Relaxed structures: Y2O3

In Y2O3, every Y atom was replaced by Al or Ga. Each began in the structure of Y2O3, and the atoms and the lattice relaxed within its symmetry.

Y2O3 (Ia-3), relaxed in LC-ωPBE+SOC:
{"group": "Ia-3", "cell": {"a": 10.592}, "sites": [["O", "48e", 0.1096, 0.1518, 0.6197], ["Y", "8b", 0.25, 0.25, 0.25], ["Y", "24d", 0, 0.25, 0.467]]}

Al2O3 (Ia-3), relaxed in HSE06:
{"group": "Ia-3", "cell": {"a": 8.874}, "sites": [["Al", "8b", 0.25, 0.25, 0.25], ["Al", "24d", 0, 0.25, 0.462], ["O", "48e", 0.1109, 0.1597, 0.6138]]}

Al2O3 (Ia-3), relaxed in LC-ωPBE+SOC:
{"group": "Ia-3", "cell": {"a": 8.869}, "sites": [["Al", "8b", 0.25, 0.25, 0.25], ["Al", "24d", 0, 0.25, 0.4619], ["O", "48e", 0.1108, 0.1598, 0.6138]]}

Ga2O3 (Ia-3), relaxed in HSE06:
{"group": "Ia-3", "cell": {"a": 9.26}, "sites": [["Ga", "8b", 0.25, 0.25, 0.25], ["Ga", "24d", 0, 0.25, 0.4639], ["O", "48e", 0.1108, 0.158, 0.615]]}

Ga2O3 (Ia-3), relaxed in LC-ωPBE+SOC:
{"group": "Ia-3", "cell": {"a": 9.212}, "sites": [["Ga", "8b", 0.25, 0.25, 0.25], ["Ga", "24d", 0, 0.25, 0.4641], ["O", "48e", 0.1104, 0.1578, 0.6154]]}
